Relaxed structures: NbSnSeS3

Sheets with different numbers of (100) layers were taken from layered NbSnSeS3, stacked as in the bulk. Indices refer to the conventional cell of the ordered crystal (Pm). Each sheet stands free in vacuum, and its atoms and in-plane lattice relaxed.

A sheet of NbSnSeS3 (Pm), 1 layer, relaxed in PBE+D3(BJ) (GPAW):
6
Lattice="6.5408 0 0 0 3.5461 0 0 0 16.0417" pbc="T T F"
S 2.108 0 6.539
S 5.403 1.773 6.485
Nb 0.047 0 7.7
Sn 3.236 1.773 8.145
S 0.935 1.773 9.288
Se 4.622 0 9.573

A sheet of NbSnSeS3 (Pm), 2 layers, relaxed in PBE+D3(BJ) (GPAW):
12
Lattice="6.5506 0 0 0 3.5398 0 0 0 21.7285" pbc="T T F"
S 2.081 0 6.493
S 5.419 1.77 6.461
Nb 0.032 0 7.71
Sn 3.223 1.77 8.069
S 0.944 1.77 9.273
Se 4.589 0 9.523
S 2.235 0 12.238
S 5.579 1.77 12.225
Nb 0.198 0 13.448
Sn 3.378 1.77 13.836
S 1.098 1.77 15.025
Se 4.756 0 15.28
